Relaxed structures: Ge2SbGaTe5

Biaxial strain was applied to Ge2SbGaTe5 in the (0001) plane. Positive strain is tensile. Indices refer to the conventional cell of the ordered crystal (P3m1). The atoms and the rest of the lattice relaxed, so that the only stress is the imposed one.

Ge2SbGaTe5 (P3m1), +0.5% biaxial strain in the (0001) plane, relaxed in rev-vdW-DF2 (Quantum ESPRESSO):
{"group": "P3m1", "cell": {"a": 4.216, "c": 16.611}, "sites": [["Ga", "1a", 0, 0, 0.6755], ["Ge", "1b", "1/3", "2/3", 0.8894], ["Ge", "1c", "2/3", "1/3", 0.0988], ["Sb", "1a", 0, 0, 0.3254], ["Te", "1a", 0, 0, 0.9952], ["Te", "1b", "1/3", "2/3", 0.2009], ["Te", "1b", "1/3", "2/3", 0.593], ["Te", "1c", "2/3", "1/3", 0.4315], ["Te", "1c", "2/3", "1/3", 0.7903]]}
